Relaxed structures from a DFT study of interstitial Ta in CaF2 (Fm-3m)

They can include metastable forms and reference structures, such as a clean host or a free molecule. Learned potentials proposed many of the starting structures, and made any amorphous part.

A periodic cell (Ca20F40Ta, charge +3, atomic moments summing to 1.6 μB), relaxed in r2SCAN:
61
Lattice="-2.7192 5.4383 8.1575 8.1575 5.4383 2.7192 -8.1575 5.4383 -2.7192" pbc="T T T"
F -6.759 6.771 -1.35
Ca -2.718 2.718 -0.004
Ca -5.404 5.428 -0.019
Ca -0.034 5.428 0.014
Ca -2.72 8.157 -0.003
F -4.071 4.082 1.332
F -4.096 6.781 1.343
F -1.384 6.793 1.349
F 1.321 6.772 1.345
F -4.096 9.534 1.343
F -1.384 9.521 1.349
F 1.322 9.541 1.344
F -1.373 4.095 1.373
F 1.398 4.104 1.369
F -6.907 6.909 1.475
Ca 0.019 2.718 2.423
Ca -2.735 5.447 2.681
Ca 2.753 5.448 2.7
Ca 8.123 5.447 2.733
Ta -8.158 8.156 2.719
Ca -5.147 8.157 2.735
Ca -0.053 8.157 2.675
Ca -2.735 10.867 2.682
F 1.373 6.804 4.028
F -9.408 9.405 3.958
F -6.916 9.406 3.966
F 1.373 9.51 4.028
F -4.067 12.21 4.037
F -4.09 6.77 4.114
F -1.408 6.804 4.063
F 4.087 6.793 4.052
F 6.784 6.78 4.092
F -4.09 9.542 4.114
F -1.409 9.509 4.063
F -1.24 3.966 4.184
F 1.25 3.966 4.194
F -1.241 12.347 4.185
Ca 0 5.75 5.436
Ca 2.761 8.157 5.383
Ca -0.001 10.564 5.435
Ca -3.01 13.595 5.419
Ca -2.761 8.156 5.489
Ca -5.422 10.886 5.469
F -1.252 12.346 6.677
F 1.242 12.347 6.686
F -4.086 6.792 6.819
F -1.372 6.804 6.843
F 1.408 6.806 6.807
F -6.784 9.534 6.778
F -4.087 9.521 6.819
F -1.372 9.509 6.844
F 1.408 9.508 6.807
F 4.092 9.541 6.757
F -6.774 12.23 6.803
F -4.062 12.219 6.81
Ca 0.052 8.157 8.196
Ca 2.735 10.866 8.188
Ca -0.017 13.594 8.443
F 1.384 9.521 9.522
F 4.095 9.533 9.528
F 1.373 12.218 9.497

A periodic cell (Ca20F40Ta, charge +1), relaxed in r2SCAN:
61
Lattice="-2.7192 5.4383 8.1575 8.1575 5.4383 2.7192 -8.1575 5.4383 -2.7192" pbc="T T T"
F -6.776 6.776 -1.388
Ca -2.722 2.718 -0.019
Ca -5.431 5.441 -0.014
Ca -2.723 8.157 -0.02
F -4.075 4.078 1.336
F -1.372 4.095 1.326
F 1.381 4.1 1.33
F -4.067 6.779 1.331
F -1.368 6.796 1.334
F 1.33 6.775 1.35
F -4.067 9.535 1.33
F -1.368 9.517 1.334
F 1.331 9.538 1.349
F -6.84 6.839 1.386
Ca 0.006 2.718 2.52
Ca -2.716 5.433 2.69
Ca 2.726 5.435 2.705
Ta -8.156 8.156 2.701
Ca -5.264 8.157 2.708
Ca -0.024 8.157 2.68
Ca -2.716 10.88 2.69
F -1.388 6.812 4.042
F 1.374 6.813 4.035
F 6.786 6.78 4.045
F -9.482 9.473 4.011
F -6.847 9.475 4.021
F -1.388 9.501 4.041
F 1.374 9.501 4.035
F -4.093 12.213 4.033
F -1.316 4.034 4.098
F 1.318 4.036 4.105
F -4.073 6.776 4.085
F 4.083 6.798 4.055
F -4.072 9.537 4.085
F -1.316 12.279 4.099
Ca -0.003 5.623 5.419
Ca -2.74 8.156 5.44
Ca 2.734 8.157 5.398
Ca -0.003 10.691 5.418
Ca -5.447 10.873 5.429
Ca -2.906 13.595 5.41
F -1.325 12.278 6.731
F 1.31 12.277 6.741
F -4.088 6.797 6.783
F -1.379 6.812 6.804
F 1.381 6.813 6.796
F -6.791 9.536 6.794
F -4.088 9.516 6.783
F -1.379 9.5 6.804
F 1.38 9.501 6.795
F 4.065 9.539 6.753
F -6.797 12.234 6.785
F -4.097 12.216 6.79
Ca -2.732 10.878 8.132
Ca 2.71 10.878 8.149
Ca 0.018 8.157 8.158
Ca -0.012 13.595 8.317
F 1.36 9.517 9.505
F 4.061 9.535 9.509
F 1.367 12.216 9.512
Ca 5.425 10.873 10.852

A periodic cell (Ca20F40Ta, charge -1), relaxed in r2SCAN:
61
Lattice="-2.7192 5.4383 8.1575 8.1575 5.4383 2.7192 -8.1575 5.4383 -2.7192" pbc="T T T"
F -6.742 6.777 -1.47
Ca -5.319 5.34 -0.099
Ca -2.719 2.717 -0.002
Ca -2.72 8.156 -0.003
F -6.546 6.547 1.106
F -1.346 4.092 1.293
F 1.39 4.1 1.332
F -3.946 6.726 1.307
F -1.321 6.8 1.35
F -4.066 9.524 1.326
F -4.042 4.034 1.35
F 4.039 4.075 1.363
F 1.328 6.773 1.385
F 4.067 6.782 1.423
F -1.395 9.519 1.39
F 1.303 9.539 1.457
Ca 0.086 2.66 2.602
Ca -5.306 8.063 2.64
Ca -2.679 5.407 2.701
Ca 2.698 5.437 2.741
Ca -0.009 8.132 2.727
Ta -8.162 8.164 2.716
Ca 8.038 5.534 2.812
Ca -2.74 10.881 2.75
F -1.332 4.05 3.992
F -6.734 9.502 4.032
F -1.36 9.496 4.048
F 1.343 4.103 4.094
F -4.063 6.758 4.096
F -1.403 6.81 4.061
F 1.346 6.777 4.093
F 4.065 6.782 4.096
F 6.718 6.822 4.13
F 1.42 9.381 4.067
F -4.051 9.52 4.072
F -4.106 12.233 4.081
F -1.422 12.248 4.124
F -9.779 9.772 4.309
Ca 2.735 8.133 5.441
Ca -2.735 8.181 5.429
Ca 0.09 10.756 5.351
Ca -5.415 10.87 5.403
Ca -0.09 5.551 5.518
Ca -2.847 13.689 5.513
F -6.714 9.491 6.744
F -4.114 6.84 6.802
F 1.36 6.815 6.822
F -1.416 6.933 6.799
F -4.063 9.531 6.777
F -1.347 9.537 6.779
F 1.404 9.502 6.808
F 4.063 9.555 6.777
F -6.763 12.232 6.762
F -4.09 12.229 6.825
F -1.339 12.211 6.779
F 1.328 12.266 6.879
Ca 0.01 8.183 8.142
Ca -2.696 10.876 8.13
Ca 2.677 10.907 8.169
Ca -0.084 13.651 8.277
F 3.942 9.586 9.564

A periodic cell (Ca20F40Ta, charge -1, atomic moments summing to 1.1 μB), relaxed in r2SCAN:
61
Lattice="-2.7192 5.4383 8.1575 8.1575 5.4383 2.7192 -8.1575 5.4383 -2.7192" pbc="T T T"
F -6.742 6.778 -1.434
Ca -5.358 5.411 -0.077
Ca -2.72 2.718 -0.003
Ca -0.004 5.469 0.016
Ca -2.719 8.157 -0.004
F -6.604 6.676 1.2
F -4.047 4.046 1.338
F -1.347 4.082 1.331
F 1.389 4.092 1.333
F -3.977 6.751 1.329
F -4.072 9.527 1.335
F 4.061 4.071 1.355
F -1.343 6.805 1.357
F 1.33 6.783 1.38
F 4.065 6.793 1.381
F -1.4 9.512 1.372
F 1.305 9.537 1.427
Ca 0.076 2.676 2.58
Ca -2.718 5.385 2.694
Ca 2.724 5.406 2.697
Ca -5.294 8.098 2.682
Ta -8.156 8.16 2.717
Ca -2.762 10.91 2.715
Ca 8.077 5.465 2.791
Ca -0.014 8.142 2.819
F -1.465 6.737 4
F 1.421 6.704 4.013
F -6.798 9.469 4.044
F 1.493 9.498 3.984
F -1.438 9.585 3.982
F -1.315 4.029 4.065
F 1.342 4.038 4.106
F -4.069 6.774 4.103
F 4.068 6.797 4.066
F 6.749 6.806 4.102
F -4.066 9.518 4.084
F -4.091 12.233 4.069
F -1.358 12.284 4.111
F -9.713 9.637 4.234
Ca 2.635 8.134 5.431
Ca -2.634 8.179 5.441
Ca 0.057 10.633 5.384
Ca -5.394 10.842 5.439
Ca -0.056 5.675 5.486
Ca -2.866 13.654 5.472
F -4.111 6.83 6.813
F -6.749 9.508 6.769
F -4.068 9.517 6.805
F 4.069 9.541 6.769
F -6.757 12.24 6.779
F -4.085 12.224 6.818
F -1.341 12.274 6.763
F 1.315 12.282 6.804
F 1.438 6.726 6.888
F -1.492 6.813 6.885
F -1.421 9.609 6.858
F 1.466 9.576 6.87
Ca 0.015 8.171 8.05
Ca 2.718 10.928 8.177
Ca -0.077 13.638 8.29
F 3.977 9.564 9.542

A periodic cell (Ca20F40Ta, charge +5), relaxed in r2SCAN:
61
Lattice="-2.7192 5.4383 8.1575 8.1575 5.4383 2.7192 -8.1575 5.4383 -2.7192" pbc="T T T"
F -6.746 6.782 -1.256
Ca -5.373 5.398 -0.056
Ca -2.692 2.731 0.022
Ca -0.043 5.376 0.042
Ca -2.708 8.155 -0.034
F -4.052 4.093 1.296
F -4.12 6.762 1.288
F -1.414 6.78 1.31
F 1.292 6.751 1.305
F -4.118 9.537 1.297
F -1.43 9.521 1.332
F 1.295 9.58 1.331
F 1.406 4.099 1.429
F -1.368 4.091 1.468
F -6.873 9.033 1.596
F -7.136 6.722 1.84
Ca 0.03 2.719 2.41
Ca -2.753 5.485 2.646
Ca 2.797 5.454 2.648
Ca -0.097 8.151 2.594
Ca -2.803 10.849 2.641
Ca -4.984 8.13 2.704
Ca 8.075 5.478 2.792
Ta -8.176 8.147 2.844
F 1.408 6.778 3.946
F -7.429 9.688 3.889
F 4.095 6.798 4.012
F -1.453 6.888 4.022
F 1.392 9.425 3.951
F -1.505 9.522 4.013
F -4.066 12.197 3.998
F -4.086 6.75 4.126
F -6.742 7.502 4.091
F -4.184 9.548 4.128
F 6.776 6.782 4.181
F -1.288 12.704 4.292
F -1.032 4.139 4.558
Ca 2.808 8.165 5.333
Ca -0.002 6.031 5.407
Ca -0.018 10.262 5.393
Ca -3.181 13.635 5.365
Ca -2.831 8.153 5.522
Ca -5.399 10.926 5.491
F -0.752 12.033 6.59
F 4.108 9.579 6.693
F 1.45 6.906 6.808
F -6.743 9.544 6.757
F 1.459 9.56 6.816
F -6.743 12.226 6.798
F -3.98 12.216 6.806
F -1.447 14.216 6.8
F -1.404 6.747 6.903
F -4.1 6.808 6.869
F -1.393 9.399 6.882
F -4.096 9.537 6.855
Ca 2.764 10.881 8.213
Ca 0.068 8.152 8.252
Ca -0.024 13.605 8.638
F 1.413 9.521 9.506
F 4.1 9.574 9.532
F 1.403 12.214 9.497

A periodic cell (Ca20F40Ta, atomic moments summing to 0.7 μB), relaxed in r2SCAN:
61
Lattice="-2.7192 5.4383 8.1575 8.1575 5.4383 2.7192 -8.1575 5.4383 -2.7192" pbc="T T T"
F -6.756 6.776 -1.435
Ca -2.719 2.718 -0.003
Ca -5.369 5.388 -0.048
Ca -2.719 8.157 -0.004
F -6.631 6.636 1.213
F -1.345 4.085 1.327
F 1.384 4.099 1.337
F -3.978 6.748 1.332
F -1.335 6.793 1.35
F -4.066 9.527 1.339
F -4.05 4.051 1.353
F 4.053 4.082 1.364
F 1.335 6.777 1.376
F 4.064 6.79 1.386
F -1.381 9.516 1.373
F 1.319 9.537 1.429
Ca 0.059 2.679 2.576
Ca -2.685 5.411 2.71
Ca 2.708 5.431 2.734
Ca -5.293 8.096 2.668
Ca -0.017 8.139 2.714
Ta -8.155 8.154 2.718
Ca -2.725 10.883 2.732
Ca 8.09 5.487 2.761
F -6.815 9.483 4.032
F -1.313 4.037 4.084
F 1.327 4.047 4.112
F -4.067 6.768 4.094
F -1.396 6.812 4.063
F 1.356 6.776 4.079
F 4.075 6.786 4.081
F 6.752 6.8 4.096
F 1.401 9.414 4.064
F -4.073 9.524 4.077
F -1.374 9.501 4.054
F -4.085 12.226 4.075
F -1.344 12.27 4.12
F -9.684 9.677 4.219
Ca 2.741 8.139 5.429
Ca -2.741 8.174 5.442
Ca 0.058 10.733 5.38
Ca -5.433 10.869 5.42
Ca -0.057 5.584 5.49
Ca -2.869 13.655 5.483
F -4.107 6.825 6.799
F 1.374 6.813 6.817
F -1.401 6.9 6.807
F -6.752 9.512 6.774
F -4.073 9.528 6.79
F -1.354 9.538 6.791
F 1.395 9.502 6.807
F 4.066 9.546 6.776
F -6.776 12.236 6.779
F -4.092 12.224 6.813
F -1.328 12.267 6.758
F 1.316 12.274 6.788
Ca -2.708 10.883 8.136
Ca 0.016 8.174 8.157
Ca 2.686 10.901 8.161
Ca -0.058 13.634 8.292
F 3.978 9.566 9.54

A periodic cell (Ca20F40Ta, charge +2, atomic moments summing to 0.8 μB), relaxed in r2SCAN:
61
Lattice="-2.7192 5.4383 8.1575 8.1575 5.4383 2.7192 -8.1575 5.4383 -2.7192" pbc="T T T"
F -6.768 6.777 -1.357
F -4.065 6.793 -1.356
Ca -2.721 2.719 -0.004
Ca -5.417 5.433 -0.009
Ca -0.021 5.434 0.003
Ca -2.719 8.157 -0.004
F -4.071 4.082 1.343
F -4.081 6.781 1.345
F -1.374 6.793 1.349
F -4.082 9.533 1.344
F -1.374 9.52 1.35
F -1.37 4.093 1.36
F 1.389 4.099 1.362
F 4.093 4.082 1.364
F 1.33 6.775 1.352
F -6.874 6.86 1.443
F 1.33 9.539 1.351
Ca 0.01 2.719 2.504
Ca -2.725 5.441 2.696
Ca 2.741 5.443 2.71
Ca 8.136 5.441 2.723
Ta -8.157 8.157 2.713
Ca -5.221 8.157 2.725
Ca -0.033 8.157 2.675
Ca -2.725 10.873 2.696
F 1.375 6.814 4.04
F -9.438 9.452 3.989
F -6.884 9.452 3.997
F 1.375 9.5 4.04
F -4.075 12.214 4.047
F -4.084 6.775 4.105
F -1.396 6.814 4.061
F 4.086 6.794 4.062
F 6.787 6.782 4.079
F -4.084 9.538 4.106
F -1.397 9.499 4.06
F -1.275 4.014 4.154
F 1.283 4.016 4.162
F -1.275 12.298 4.155
Ca 0 5.715 5.435
Ca 2.76 8.157 5.401
Ca 0 10.598 5.435
Ca -2.937 13.595 5.426
Ca -2.76 8.156 5.469
Ca -5.433 10.88 5.456
F -1.281 12.299 6.708
F 1.273 12.3 6.717
F -4.085 6.794 6.81
F -1.375 6.814 6.832
F 1.396 6.814 6.81
F -6.785 9.534 6.792
F -4.085 9.519 6.809
F -1.375 9.499 6.832
F 1.396 9.499 6.81
F 4.084 9.538 6.766
F -4.076 12.219 6.807
Ca 0.034 8.157 8.194
Ca 2.725 10.872 8.176
Ca -0.01 13.595 8.373
F 4.082 9.533 9.526
F 1.373 12.218 9.511

A periodic cell (Ca20F40Ta, charge +4, atomic moments summing to 0.8 μB), relaxed in r2SCAN:
61
Lattice="-2.7192 5.4383 8.1575 8.1575 5.4383 2.7192 -8.1575 5.4383 -2.7192" pbc="T T T"
F -6.759 6.783 -1.259
Ca -2.702 2.718 0.024
Ca -5.384 5.393 -0.044
Ca -0.033 5.378 0.037
Ca -2.709 8.161 -0.032
Ca -0.061 10.883 0.042
F -4.051 4.094 1.31
F -4.117 6.771 1.3
F -1.403 6.778 1.315
F 1.301 6.753 1.311
F -4.08 9.537 1.317
F -1.404 9.52 1.334
F 1.32 9.563 1.343
F 1.382 4.084 1.429
F 4.097 6.774 1.372
F -1.36 4.076 1.47
F -6.831 9.185 1.574
F -7.075 6.758 1.768
Ca 0.023 2.704 2.505
Ca -0.072 8.153 2.607
Ca 2.776 5.44 2.681
Ca -2.742 5.479 2.66
Ca -5.051 8.139 2.707
Ca -2.774 10.87 2.667
Ta -8.166 8.152 2.837
F -7.307 9.67 3.916
F 1.406 6.801 3.966
F 4.094 6.798 4.045
F -1.421 6.871 4.029
F 1.379 9.448 3.979
F -1.484 9.506 4.021
F -4.088 12.206 4.019
F -4.058 6.759 4.109
F -6.708 7.344 4.099
F -4.17 9.545 4.126
F 6.798 6.781 4.155
F -1.326 12.561 4.284
F -1.08 4.113 4.476
Ca 0.018 5.953 5.402
Ca 2.792 8.176 5.355
Ca -0.036 10.357 5.393
Ca -3.117 13.631 5.384
Ca -2.814 8.147 5.505
Ca -5.42 10.916 5.478
F -0.857 12.072 6.63
F 4.107 9.572 6.711
F -4.098 6.804 6.849
F 1.426 6.911 6.806
F -6.757 9.529 6.76
F -4.099 9.53 6.848
F 1.426 9.573 6.807
F -6.758 12.223 6.8
F -3.994 12.213 6.805
F -1.464 14.399 6.799
F -1.393 6.74 6.879
F -1.394 9.405 6.864
Ca 0.048 8.153 8.241
Ca 2.729 10.905 8.188
Ca -0.019 13.589 8.529
F 1.38 9.52 9.507
F 4.052 9.571 9.513

A periodic cell (Ca20F40Ta, charge +5), relaxed in r2SCAN:
61
Lattice="-2.7192 5.4383 8.1575 8.1575 5.4383 2.7192 -8.1575 5.4383 -2.7192" pbc="T T T"
F -6.977 6.899 -1.428
Ca -2.714 3.095 -0.118
Ca -2.842 7.735 -0.09
Ca -5.578 5.39 -0.015
F -4.188 3.925 1.284
F -1.306 4.174 1.255
F -4.141 6.577 1.304
F 1.38 6.746 1.287
F -6.864 6.891 1.329
F -1.281 6.903 1.268
F 1.374 9.411 1.286
F 1.262 4.325 1.433
F -3.535 9.177 1.538
F -1.135 10.087 1.524
F 3.771 6.658 1.671
F 3.639 4.245 1.896
Ta 2.283 5.573 2.522
Ca -0.242 2.575 2.676
Ca -2.653 5.444 2.674
Ca -5.365 8.094 2.662
Ca -0.203 8.375 2.698
Ca 5.424 5.373 2.921
Ca -2.788 10.827 3.114
F 1.245 6.732 3.698
F 1.653 4.269 3.817
F -6.877 9.526 3.798
F -9.608 9.523 3.938
F -1.277 4.071 3.991
F 3.51 6.034 4.005
F -3.994 6.815 4.024
F -1.344 6.843 4.001
F -4.194 12.302 3.986
F -4.218 9.467 4.104
F 1.269 9.492 4.118
F 6.052 7.043 4.234
F -1.399 9.526 4.225
F -1.395 12.214 4.168
Ca -5.585 10.887 5.251
Ca -0.128 5.463 5.365
Ca -2.753 8.17 5.416
Ca -10.618 10.839 5.353
Ca -2.768 13.583 5.375
Ca 2.663 8.269 5.493
Ca 0.002 10.913 5.503
F 1.244 6.835 6.577
F -6.863 9.515 6.63
F -4.106 9.572 6.65
F -4.178 12.212 6.615
F -1.439 6.801 6.702
F 4.148 9.541 6.742
F -6.982 12.211 6.654
F -1.392 12.288 6.81
F -4.286 6.724 6.943
F -1.383 9.533 6.877
F 1.405 12.263 6.868
F 1.366 9.528 6.983
Ca -2.841 10.934 7.921
Ca 2.861 10.918 7.89
Ca -0.003 13.712 7.929
Ca -0.089 8.081 8.014
F 3.75 9.496 9.616

A periodic cell (Ca20F40Ta, atomic moments summing to 0.7 μB), relaxed in r2SCAN:
61
Lattice="-2.7192 5.4383 8.1575 8.1575 5.4383 2.7192 -8.1575 5.4383 -2.7192" pbc="T T T"
F -6.734 6.787 -1.472
Ca -5.384 5.448 -0.081
Ca -2.624 2.724 -0.048
Ca -2.771 8.165 0.076
F -4.022 4.078 1.238
F -1.294 4.086 1.242
F 1.429 4.1 1.239
F -6.687 6.764 1.248
F -4.058 6.794 1.318
F -1.328 6.814 1.344
F -4.056 9.535 1.325
F -1.331 9.516 1.347
F 1.4 6.803 1.352
F 1.399 9.522 1.352
Ca 0.174 2.732 2.545
Ca 2.775 5.438 2.633
Ca -2.695 5.455 2.639
Ca -5.458 8.159 2.656
Ca 0.018 8.155 2.654
Ca -2.694 10.871 2.655
F -1.197 4.142 3.794
F -4.264 12.074 3.829
F -1.164 12.175 3.79
F 1.476 4.118 3.959
F -4.028 6.837 4.008
F -1.308 6.794 4.024
F 1.401 6.8 3.991
F 4.14 6.807 3.956
F 6.86 6.803 3.968
F -4.028 9.476 4.013
F -1.306 9.519 4.024
F 1.399 9.515 3.989
F -6.724 9.522 4.056
F -9.365 9.581 4.22
Ca 2.717 8.159 5.221
Ca 0.1 5.468 5.364
Ca -2.658 8.155 5.361
Ca -5.434 10.748 5.384
Ca 0.105 10.828 5.37
Ca -3.984 13.581 5.375
Ta -1.347 13.594 5.367
F 3.916 9.672 6.559
F -4.024 6.831 6.713
F -1.32 6.79 6.717
F 1.383 6.818 6.734
F -4.02 9.482 6.712
F -1.316 9.52 6.714
F 1.393 9.49 6.732
F -6.793 12.251 6.712
F -6.738 9.505 6.767
F 1.433 12.232 6.765
F -4.274 12.082 6.928
F -1.186 12.172 6.943
Ca -2.695 5.45 8.105
Ca 0.033 8.159 8.055
Ca -2.691 10.874 8.098
Ca 2.725 11.002 8.095
Ca 0.093 13.598 8.212
F 1.376 9.507 9.434
F 1.423 12.253 9.479
F 3.906 9.667 9.632

A periodic cell (Ca20F40Ta, atomic moments summing to 0.7 μB), relaxed in r2SCAN:
61
Lattice="-2.7192 5.4383 8.1575 8.1575 5.4383 2.7192 -8.1575 5.4383 -2.7192" pbc="T T T"
F -6.813 6.735 -1.429
F -4.049 4.059 -1.332
F -4.094 6.711 -1.309
Ca -2.716 2.675 -0.021
Ca -2.716 8.089 -0.013
Ca 0.01 10.791 0.01
Ca -5.524 5.409 0.105
F -6.493 7.227 1.107
F -4.079 3.994 1.335
F -1.359 4.072 1.282
F 1.388 4.053 1.267
F -1.323 6.717 1.295
F 1.389 6.72 1.33
F -1.358 9.431 1.315
F 1.405 9.434 1.344
F -4.013 9.511 1.343
F 4.084 4.002 1.362
F 4.074 6.749 1.397
F -3.983 6.757 1.389
Ca 0.009 2.776 2.506
Ca 0.003 8.044 2.636
Ca -2.714 5.368 2.691
Ca 2.741 5.376 2.704
Ca -5.22 8.227 2.727
Ca -2.642 10.867 2.697
F 0.313 10.546 3.295
F -1.528 12.472 3.89
F -1.364 6.709 4.014
F 1.437 6.732 4
F 6.824 6.773 3.992
F -1.573 9.316 4.041
F -9.498 9.479 4.032
F -6.819 9.498 4.032
F -1.337 4.064 4.066
F 1.331 4.148 4.07
F -4.029 6.734 4.071
F 4.137 6.73 4.071
F -4.071 9.515 4.114
F -4.093 12.17 4.091
F -6.608 7.011 4.254
Ta 0.205 9.707 5.172
Ca 0.102 12.425 5.342
Ca 0.014 5.476 5.404
Ca 2.77 8.034 5.403
Ca -5.443 10.821 5.446
Ca -2.861 13.641 5.419
Ca -2.754 8.009 5.463
F -4.105 6.718 6.788
F -1.386 6.714 6.804
F 1.382 6.73 6.827
F -4.025 9.45 6.783
F -1.262 9.38 6.763
F 4.033 9.489 6.776
F -4.107 12.197 6.766
F 1.332 9.394 6.909
F -1.46 12.379 6.876
Ca -2.686 10.855 8.078
Ca 2.698 10.852 8.149
Ca 0.019 8.002 8.217
Ca 0.033 13.63 8.284
F 4.047 9.493 9.509

A periodic cell (Ca20F40Ta, atomic moments summing to 1.9 μB), relaxed in r2SCAN:
61
Lattice="-2.7192 5.4383 8.1575 8.1575 5.4383 2.7192 -8.1575 5.4383 -2.7192" pbc="T T T"
F -6.809 6.744 -1.422
F -4.043 4.059 -1.338
F -4.086 6.715 -1.313
Ca -2.723 2.675 -0.013
Ca -2.711 8.094 -0.008
Ca 0.014 10.791 0.016
Ca -5.503 5.423 0.06
F -6.5 7.209 1.114
F -4.119 4.002 1.33
F -1.375 4.077 1.283
F 1.391 4.061 1.264
F -1.328 6.724 1.3
F 1.389 6.728 1.324
F -1.362 9.443 1.327
F 1.42 9.437 1.32
F -4.016 9.517 1.34
F 4.087 4.004 1.376
F -3.996 6.758 1.381
F 4.078 6.755 1.387
Ca 0.011 2.786 2.518
Ca 0.001 8.072 2.633
Ca -2.719 5.376 2.686
Ca 2.746 5.387 2.693
Ca -5.238 8.236 2.72
Ca -2.653 10.867 2.693
F 0.389 10.469 3.288
F -1.524 12.47 3.877
F -1.372 6.729 4.011
F 1.45 6.755 3.985
F 6.827 6.777 3.997
F -9.495 9.486 4.019
F -6.816 9.496 4.026
F -1.336 4.074 4.057
F 1.341 4.152 4.056
F -4.043 6.731 4.063
F 4.139 6.734 4.073
F -1.588 9.354 4.081
F -4.076 9.513 4.116
F -4.081 12.164 4.099
F -6.602 6.995 4.238
Ta 0.166 9.683 5.221
Ca 0.089 12.371 5.336
Ca 0.015 5.483 5.395
Ca 2.776 8.016 5.432
Ca -5.436 10.819 5.45
Ca -2.85 13.649 5.416
Ca -2.778 8.001 5.463
F -4.11 6.717 6.799
F -1.389 6.706 6.802
F 1.387 6.713 6.833
F -1.3 9.343 6.774
F -4.033 9.45 6.789
F 4.044 9.495 6.768
F -4.106 12.199 6.767
F 1.378 9.39 6.938
F -1.474 12.387 6.874
Ca -2.692 10.859 8.087
Ca 0.025 8.008 8.212
Ca 2.706 10.845 8.16
Ca 0.038 13.628 8.259
F 4.052 9.494 9.517

A periodic cell (Ca20F40Ta, charge -1, atomic moments summing to 1.4 μB), relaxed in r2SCAN:
61
Lattice="-2.7192 5.4383 8.1575 8.1575 5.4383 2.7192 -8.1575 5.4383 -2.7192" pbc="T T T"
F -6.752 6.788 -1.266
F -4.101 6.9 -1.307
Ca -5.39 5.449 0.047
Ca -0.001 0.056 0.052
Ca -0.155 5.334 0.051
Ca -2.706 8.176 0.07
F -0.494 3.019 0.35
Ta -2.463 2.957 1.23
F 4.094 4.111 1.406
F -6.776 6.788 1.413
F -4.082 6.844 1.408
F -1.332 6.839 1.45
F 1.329 6.826 1.41
F -1.379 9.488 1.427
F 1.301 9.538 1.412
F -4.074 9.586 1.357
F 1.411 4.188 1.498
F -4.235 4.117 1.569
Ca -5.439 8.173 2.718
Ca 0.024 8.181 2.744
Ca 0.068 2.744 2.801
Ca -2.693 5.51 2.814
Ca 2.752 5.52 2.763
Ca -2.745 10.843 2.834
F -4.098 9.463 3.988
F 1.403 4.125 4.131
F -4.109 6.842 4.105
F -1.277 6.82 4.127
F 1.382 6.827 4.15
F -6.769 9.536 4.077
F -1.319 9.541 4.107
F 1.34 9.531 4.137
F -9.543 9.554 4.136
F -4.106 12.257 4.139
F -1.284 4.145 4.246
F 4.05 6.872 4.233
F -1.336 12.243 4.187
F 6.837 6.579 4.283
Ca -2.536 8.156 5.423
Ca 0.039 5.455 5.509
Ca -0.004 10.904 5.493
Ca -5.481 11.076 5.46
Ca -2.713 13.627 5.458
Ca 2.642 8.187 5.555
F -3.76 9.849 6.307
F -7.05 9.698 6.546
F -3.91 6.664 6.596
Ca -5.322 8.353 6.824
F -1.264 9.525 6.828
F -1.426 12.218 6.833
F 1.343 12.281 6.814
F -4.105 12.353 6.842
F -1.293 6.801 6.854
F 1.311 6.875 6.869
F 1.341 9.545 6.861
F 4.059 9.533 6.897
Ca -0.163 13.579 8.126
Ca 2.715 10.815 8.165
Ca -0.084 8.223 8.271
F 1.261 12.205 9.391
F 4.077 9.537 9.594

A periodic cell (Ca20F40Ta, charge -1, atomic moments summing to 1.5 μB), relaxed in r2SCAN:
61
Lattice="-2.7192 5.4383 8.1575 8.1575 5.4383 2.7192 -8.1575 5.4383 -2.7192" pbc="T T T"
F -4.061 4.123 -1.35
F -6.732 6.795 -1.363
F -4.045 6.836 -1.335
Ca -2.7 2.722 0.006
Ca -5.413 5.446 -0.008
Ca -2.686 8.171 0.012
F 1.042 6.963 1.131
F 1.193 3.978 1.222
F -6.782 6.785 1.333
F -4.1 6.839 1.348
F -4.076 4.143 1.352
F -1.365 4.091 1.378
F -1.433 6.783 1.377
F -1.309 9.499 1.408
F 1.36 9.58 1.366
F -3.941 9.489 1.566
Ca -0.005 2.646 2.736
Ca -2.729 5.432 2.692
Ca 8.105 5.44 2.732
Ca -5.453 8.168 2.73
Ca -0.025 8.264 2.735
Ca 1.495 5.547 2.761
Ta 4.091 5.618 2.757
Ca -2.613 10.855 2.862
F -4.077 6.801 4.017
F -1.392 4.075 4.097
F -1.458 6.76 4.08
F 6.961 6.79 4.141
F -9.535 9.466 4.143
F -4.069 9.493 4.142
F -1.319 9.504 4.136
F 1.367 9.578 4.059
F -1.308 12.226 4.125
F -6.813 9.489 4.155
F -4.064 12.184 4.203
F 1.162 3.97 4.27
F 0.985 6.976 4.369
F 4.458 6.979 4.472
Ca 2.721 8.104 5.346
Ca -2.698 8.137 5.429
Ca -2.7 13.564 5.44
Ca -5.452 10.869 5.453
Ca 0.06 10.864 5.464
Ca -0.102 5.402 5.609
F -3.933 6.79 6.718
F 4.12 9.446 6.733
F 1.402 9.476 6.74
F 1.377 12.213 6.708
F -1.345 6.806 6.847
F -4.077 9.495 6.778
F -1.342 9.507 6.768
F -4.087 12.231 6.821
F -1.339 12.196 6.754
F 1.368 6.756 6.877
Ca 2.867 10.827 8.028
Ca -2.787 10.853 8.039
Ca 0.022 8.166 8.162
Ca 0.001 13.563 8.248
F 1.655 12.32 9.171
F 1.476 9.527 9.348
F 4.152 9.465 9.465
